Relaxed structures: SrIr2

In SrIr2, every Sr atom was replaced by Ca or Y. Each began in the structure of SrIr2, and the atoms and the lattice relaxed within its symmetry.

SrIr2 (Fd-3m), relaxed in MS2 (VASP):
{"group": "Fd-3m", "origin": 2, "cell": {"a": 7.658}, "sites": [["Ir", "16d", 0, 0, 0.5], ["Sr", "8a", 0.125, 0.125, 0.125]]}

CaIr2 (Fd-3m), relaxed in MS2 (VASP):
{"group": "Fd-3m", "origin": 2, "cell": {"a": 7.497}, "sites": [["Ca", "8a", 0.125, 0.125, 0.125], ["Ir", "16d", 0, 0, 0.5]]}

YIr2 (Fd-3m), relaxed in PBE (Quantum ESPRESSO):
{"group": "Fd-3m", "origin": 2, "cell": {"a": 7.578}, "sites": [["Ir", "16d", 0, 0, 0.5], ["Y", "8a", 0.125, 0.125, 0.125]]}

YIr2 (Fd-3m), relaxed in MS2 (VASP):
{"group": "Fd-3m", "origin": 2, "cell": {"a": 7.501}, "sites": [["Ir", "16d", 0, 0, 0.5], ["Y", "8a", 0.125, 0.125, 0.125]]}

CaIr2 (Fd-3m), held on the lattice of SrIr2, relaxed in r2SCAN (our DFT code):
{"group": "Fd-3m", "origin": 2, "cell": {"a": 7.697}, "sites": [["Ca", "8a", 0.125, 0.125, 0.125], ["Ir", "16d", 0, 0, 0.5]]}

CaIr2 (Fd-3m), held on the lattice of SrIr2, relaxed in MS2 (VASP):
{"group": "Fd-3m", "origin": 2, "cell": {"a": 7.658}, "sites": [["Ca", "8a", 0.125, 0.125, 0.125], ["Ir", "16d", 0, 0, 0.5]]}
